Relaxed structures: InGa2AlSb4

A uniaxial stress strained InGa2AlSb4 along [0001]. Positive strain is tensile. Indices refer to the conventional cell of the ordered crystal (R3m). The atoms and the rest of the lattice relaxed, so that the only stress is the imposed one.

InGa2AlSb4 (R3m), relaxed in r2SCAN (our DFT code):
{"group": "R3m", "cell": {"a": 4.42, "c": 43.345}, "sites": [["Al", "3a", 0, 0, 0.752], ["Ga", "3a", 0, 0, 0.2478], ["Ga", "3a", 0, 0, 0.5002], ["In", "3a", 0, 0, 0.0003], ["Sb", "3a", 0, 0, 0.0656], ["Sb", "3a", 0, 0, 0.3089], ["Sb", "3a", 0, 0, 0.5615], ["Sb", "3a", 0, 0, 0.8138]]}

InGa2AlSb4 (R3m), -3% uniaxial strain along [0001], relaxed in r2SCAN (our DFT code):
{"group": "R3m", "cell": {"a": 4.449, "c": 42.046}, "sites": [["Al", "3a", 0, 0, 0.2486], ["Ga", "3a", 0, 0, 0.5003], ["Ga", "3a", 0, 0, 0.7527], ["In", "3a", 0, 0, 0.0002], ["Sb", "3a", 0, 0, 0.1858], ["Sb", "3a", 0, 0, 0.438], ["Sb", "3a", 0, 0, 0.6906], ["Sb", "3a", 0, 0, 0.9338]]}

InGa2AlSb4 (R3m), -3% uniaxial strain along [0001], relaxed in PBEsol (VASP):
{"group": "R3m", "cell": {"a": 4.439, "c": 41.885}, "sites": [["Al", "3a", 0, 0, 0.7515], ["Ga", "3a", 0, 0, 0.247], ["Ga", "3a", 0, 0, 0.4996], ["In", "3a", 0, 0, 0.9998], ["Sb", "3a", 0, 0, 0.0662], ["Sb", "3a", 0, 0, 0.3094], ["Sb", "3a", 0, 0, 0.5621], ["Sb", "3a", 0, 0, 0.8144]]}

InGa2AlSb4 (R3m), -1.5% uniaxial strain along [0001], relaxed in r2SCAN (our DFT code):
{"group": "R3m", "cell": {"a": 4.434, "c": 42.696}, "sites": [["Al", "3a", 0, 0, 0.7517], ["Ga", "3a", 0, 0, 0.2475], ["Ga", "3a", 0, 0, 0.5], ["In", "3a", 0, 0, 0.0001], ["Sb", "3a", 0, 0, 0.0659], ["Sb", "3a", 0, 0, 0.3091], ["Sb", "3a", 0, 0, 0.5617], ["Sb", "3a", 0, 0, 0.8139]]}

InGa2AlSb4 (R3m), -1.5% uniaxial strain along [0001], relaxed in PBEsol (VASP):
{"group": "R3m", "cell": {"a": 4.421, "c": 42.533}, "sites": [["Al", "3a", 0, 0, 0.2483], ["Ga", "3a", 0, 0, 0.5001], ["Ga", "3a", 0, 0, 0.7525], ["In", "3a", 0, 0, 0.9999], ["Sb", "3a", 0, 0, 0.1859], ["Sb", "3a", 0, 0, 0.4382], ["Sb", "3a", 0, 0, 0.6908], ["Sb", "3a", 0, 0, 0.9342]]}

InGa2AlSb4 (R3m), +1.5% uniaxial strain along [0001], relaxed in r2SCAN (our DFT code):
{"group": "R3m", "cell": {"a": 4.407, "c": 43.997}, "sites": [["Al", "3a", 0, 0, 0.7522], ["Ga", "3a", 0, 0, 0.2479], ["Ga", "3a", 0, 0, 0.5004], ["In", "3a", 0, 0, 0.0005], ["Sb", "3a", 0, 0, 0.0654], ["Sb", "3a", 0, 0, 0.3087], ["Sb", "3a", 0, 0, 0.5613], ["Sb", "3a", 0, 0, 0.8136]]}

InGa2AlSb4 (R3m), +1.5% uniaxial strain along [0001], relaxed in PBEsol (VASP):
{"group": "R3m", "cell": {"a": 4.392, "c": 43.828}, "sites": [["Al", "3a", 0, 0, 0.2478], ["Ga", "3a", 0, 0, 0.4996], ["Ga", "3a", 0, 0, 0.7521], ["In", "3a", 0, 0, 0.9995], ["Sb", "3a", 0, 0, 0.1863], ["Sb", "3a", 0, 0, 0.4386], ["Sb", "3a", 0, 0, 0.6913], ["Sb", "3a", 0, 0, 0.9348]]}

InGa2AlSb4 (R3m), +3% uniaxial strain along [0001], relaxed in r2SCAN (our DFT code):
{"group": "R3m", "cell": {"a": 4.395, "c": 44.647}, "sites": [["Al", "3a", 0, 0, 0.7524], ["Ga", "3a", 0, 0, 0.2481], ["Ga", "3a", 0, 0, 0.5006], ["In", "3a", 0, 0, 0.0006], ["Sb", "3a", 0, 0, 0.0652], ["Sb", "3a", 0, 0, 0.3085], ["Sb", "3a", 0, 0, 0.5612], ["Sb", "3a", 0, 0, 0.8134]]}

InGa2AlSb4 (R3m), +3% uniaxial strain along [0001], relaxed in PBEsol (VASP):
{"group": "R3m", "cell": {"a": 4.379, "c": 44.476}, "sites": [["Al", "3a", 0, 0, 0.7524], ["Ga", "3a", 0, 0, 0.2481], ["Ga", "3a", 0, 0, 0.5007], ["In", "3a", 0, 0, 0.0006], ["Sb", "3a", 0, 0, 0.065], ["Sb", "3a", 0, 0, 0.3085], ["Sb", "3a", 0, 0, 0.5612], ["Sb", "3a", 0, 0, 0.8135]]}

InGa2AlSb4 (R3m), +3% uniaxial strain along [0001], other dimensions held, relaxed in r2SCAN (our DFT code):
{"group": "R3m", "cell": {"a": 4.42, "c": 44.647}, "sites": [["Al", "3a", 0, 0, 0.7523], ["Ga", "3a", 0, 0, 0.2481], ["Ga", "3a", 0, 0, 0.5006], ["In", "3a", 0, 0, 0.0005], ["Sb", "3a", 0, 0, 0.0652], ["Sb", "3a", 0, 0, 0.3086], ["Sb", "3a", 0, 0, 0.5612], ["Sb", "3a", 0, 0, 0.8135]]}

InGa2AlSb4 (R3m), +3% uniaxial strain along [0001], other dimensions held, relaxed in PBEsol (VASP):
{"group": "R3m", "cell": {"a": 4.406, "c": 44.476}, "sites": [["Al", "3a", 0, 0, 0.7523], ["Ga", "3a", 0, 0, 0.2481], ["Ga", "3a", 0, 0, 0.5006], ["In", "3a", 0, 0, 0.0005], ["Sb", "3a", 0, 0, 0.0651], ["Sb", "3a", 0, 0, 0.3086], ["Sb", "3a", 0, 0, 0.5613], ["Sb", "3a", 0, 0, 0.8136]]}
